Crystal record: TaNi5Al4 (P4/mmm)

This crystal was built from TaCo5Al4 (P4/mmm) by replacing Co by Ni.

The geometry is from r2SCAN (VASP, 500 eV cutoff) under symmetry constraints. Values from the machine-learned potential MACE-MPA-0 follow a separate relaxation.

Computing times, on virtual CPUs of a shared AMD EPYC server
Method | k-points | One run
r2SCAN (VASP) | 12×12×2 | not given
r2SCAN (GPAW) | 12×12×2 | 8.4 min on 8 CPUs
rMGGAC (VASP) | 12×12×2 | not given
MACE-MPA-0 | n/a | under 1 s on 1 CPU
One run is the wall time to compute the 10-atom cell from scratch, at fixed geometry with those k-points, plus any analysis of its bands, orbitals and charges, which differs between methods.

The properties listed below are for a state with no moment on Ni. The density of states is a broadened average over interpolated bands, and can be 20% or more from the value at the Fermi level itself.

data_TaNi5Al4
_symmetry_space_group_name_H-M 'P4/mmm'
_symmetry_Int_Tables_number 123
_cell_length_a 2.824
_cell_length_b 2.824
_cell_length_c 15.27
_cell_angle_alpha 90
_cell_angle_beta 90
_cell_angle_gamma 90
loop_
_atom_site_label
_atom_site_fract_x
_atom_site_fract_y
_atom_site_fract_z
Al1 0 0 0.2123
Al2 0 0 0.4042
Ni1 0.5 0.5 0.5
Ni2 0.5 0.5 0.1189
Ni3 0.5 0.5 0.3081
Ta1 0 0 0

Property | r2SCAN | MACE-MPA-0
Formation energy (eV/atom) | −0.591 | −0.571
Volume per atom (Å³) | 12.18 | 12.44
Bulk modulus (GPa) | n/a | 176
Density of states at E_F (states/eV per atom) | 0.54 | n/a

It has no band gap in r2SCAN, and the states at the Fermi level are mainly Ni d. RPA@r2SCAN in the program VASP has no result, as it didn't converge within the allowed steps. The force field EAM has no result, as it relaxes the parent to another structure.

At 0 K, MACE-MPA-0 finds no imaginary vibration in a supercell of 40 atoms.